Relaxed structures: HfPt9Sn2

One point defect at a time was put into HfPt9Sn2: Pt vacancy (site 2 of 4); Hf-on-Pt antisite (site 2 of 4); Pt vacancy (site 3 of 4). The perfect cell has 24 atoms. Its lattice was held, and the atoms relaxed.

A neutral Pt vacancy (site 2 of 4) in HfPt9Sn2 (P4/mmm), 24-atom cell, relaxed in r2SCAN:
{"group": "Fmmm", "cell": {"a": 8.03, "b": 8.03, "c": 24.18}, "sites": [["Hf", "8d", 0.25, 0, 0.25], ["Pt", "4b", 0, 0, 0.5], ["Pt", "8c", 0, 0.25, 0.25], ["Pt", "8e", 0.25, 0.25, 0], ["Pt", "8i", 0, 0, 0.1681], ["Pt", "8i", 0, 0, 0.3313], ["Pt", "16j", 0.25, 0.25, 0.1678], ["Pt", "16m", 0, 0.2498, 0.4168], ["Sn", "16n", 0.2399, 0, 0.0803]]}

A neutral Pt vacancy (site 2 of 4) in HfPt9Sn2 (P4/mmm), 24-atom cell, relaxed in PBEsol:
{"group": "Fmmm", "cell": {"a": 7.99, "b": 7.99, "c": 24.06}, "sites": [["Hf", "8d", 0.25, 0, 0.25], ["Pt", "4b", 0, 0, 0.5], ["Pt", "8c", 0, 0.25, 0.25], ["Pt", "8e", 0.25, 0.25, 0], ["Pt", "8i", 0, 0, 0.168], ["Pt", "8i", 0, 0, 0.3313], ["Pt", "16j", 0.25, 0.25, 0.1678], ["Pt", "16m", 0, 0.2479, 0.4166], ["Sn", "16n", 0.2388, 0, 0.0803]]}

A neutral Hf-on-Pt antisite (site 2 of 4) in HfPt9Sn2 (P4/mmm), 24-atom cell, relaxed in r2SCAN:
{"group": "Fmmm", "cell": {"a": 8.03, "b": 8.03, "c": 24.18}, "sites": [["Hf", "4a", 0, 0, 0], ["Hf", "8d", 0.25, 0, 0.25], ["Pt", "4b", 0, 0, 0.5], ["Pt", "8c", 0, 0.25, 0.25], ["Pt", "8e", 0.25, 0.25, 0], ["Pt", "8i", 0, 0, 0.1714], ["Pt", "8i", 0, 0, 0.3304], ["Pt", "16j", 0.25, 0.25, 0.1684], ["Pt", "16m", 0, 0.2268, 0.0842], ["Sn", "16n", 0.2283, 0, 0.4136]]}

A neutral Hf-on-Pt antisite (site 2 of 4) in HfPt9Sn2 (P4/mmm), 24-atom cell, relaxed in PBEsol:
{"group": "Fmmm", "cell": {"a": 7.99, "b": 7.99, "c": 24.06}, "sites": [["Hf", "4a", 0, 0, 0], ["Hf", "8d", 0.25, 0, 0.25], ["Pt", "4b", 0, 0, 0.5], ["Pt", "8c", 0, 0.25, 0.25], ["Pt", "8e", 0.25, 0.25, 0], ["Pt", "8i", 0, 0, 0.1709], ["Pt", "8i", 0, 0, 0.3302], ["Pt", "16j", 0.25, 0.25, 0.1686], ["Pt", "16m", 0, 0.2294, 0.0843], ["Sn", "16n", 0.2299, 0, 0.4137]]}

A neutral Pt vacancy (site 3 of 4) in HfPt9Sn2 (P4/mmm), 24-atom cell, relaxed in r2SCAN:
{"group": "I4mm", "cell": {"a": 5.678, "c": 24.18}, "sites": [["Hf", "4b", 0, 0.5, 0.0009], ["Pt", "2a", 0, 0, 0.0023], ["Pt", "2a", 0, 0, 0.3314], ["Pt", "2a", 0, 0, 0.4991], ["Pt", "2a", 0, 0, 0.6664], ["Pt", "2a", 0, 0, 0.8354], ["Pt", "8c", 0.2489, 0.2489, 0.2478], ["Pt", "8c", 0.2492, 0.2492, 0.5831], ["Pt", "8c", 0.2498, 0.2498, 0.419], ["Sn", "4b", 0, 0.5, 0.1667], ["Sn", "4b", 0, 0.5, 0.3323]]}

A neutral Pt vacancy (site 3 of 4) in HfPt9Sn2 (P4/mmm), 24-atom cell, relaxed in PBEsol:
{"group": "I4mm", "cell": {"a": 5.65, "c": 24.06}, "sites": [["Hf", "4b", 0, 0.5, 0.0009], ["Pt", "2a", 0, 0, 0.0021], ["Pt", "2a", 0, 0, 0.3316], ["Pt", "2a", 0, 0, 0.4992], ["Pt", "2a", 0, 0, 0.6664], ["Pt", "2a", 0, 0, 0.8353], ["Pt", "8c", 0.2491, 0.2491, 0.248], ["Pt", "8c", 0.2492, 0.2492, 0.5829], ["Pt", "8c", 0.2498, 0.2498, 0.4189], ["Sn", "4b", 0, 0.5, 0.1666], ["Sn", "4b", 0, 0.5, 0.3324]]}
